Relaxed structures: GaAlN2

In GaAlN2, every N atom was replaced by As or Sb. Each began in the structure of GaAlN2, and the atoms and the lattice relaxed within its symmetry.

GaAlN2 (R-3m), relaxed in LAK (VASP):
{"group": "R-3m", "cell": {"a": 2.93, "c": 14.394}, "sites": [["Al", "3b", 0, 0, 0.5], ["Ga", "3a", 0, 0, 0], ["N", "6c", 0, 0, 0.2461]]}

GaAlN2 (R-3m), relaxed in PBE+D3(BJ) (CP2K):
{"group": "R-3m", "cell": {"a": 2.931, "c": 14.371}, "sites": [["Al", "3b", 0, 0, 0.5], ["Ga", "3a", 0, 0, 0], ["N", "6c", 0, 0, 0.2459]]}

GaAlAs2 (R-3m), relaxed in PBEsol (VASP):
{"group": "R-3m", "cell": {"a": 3.751, "c": 18.238}, "sites": [["Al", "3b", 0, 0, 0.5], ["As", "6c", 0, 0, 0.2477], ["Ga", "3a", 0, 0, 0]]}

GaAlAs2 (R-3m), relaxed in LAK (VASP):
{"group": "R-3m", "cell": {"a": 3.803, "c": 18.428}, "sites": [["Al", "3b", 0, 0, 0.5], ["As", "6c", 0, 0, 0.2462], ["Ga", "3a", 0, 0, 0]]}

GaAlAs2 (R-3m), relaxed in PBE+D3(BJ) (CP2K):
{"group": "R-3m", "cell": {"a": 3.755, "c": 18.265}, "sites": [["Al", "3b", 0, 0, 0.5], ["As", "6c", 0, 0, 0.2469], ["Ga", "3a", 0, 0, 0]]}

GaAlSb2 (R-3m), unstable to distortion according to a learned potential, relaxed in LAK (VASP):
{"group": "R-3m", "cell": {"a": 4.1, "c": 20.638}, "sites": [["Al", "3b", 0, 0, 0.5], ["Ga", "3a", 0, 0, 0], ["Sb", "6c", 0, 0, 0.2456]]}

GaAlSb2 (R-3m), unstable to distortion according to a learned potential, relaxed in PBE+D3(BJ) (CP2K):
{"group": "R-3m", "cell": {"a": 4.033, "c": 20.006}, "sites": [["Al", "3b", 0, 0, 0.5], ["Ga", "3a", 0, 0, 0], ["Sb", "6c", 0, 0, 0.2474]]}
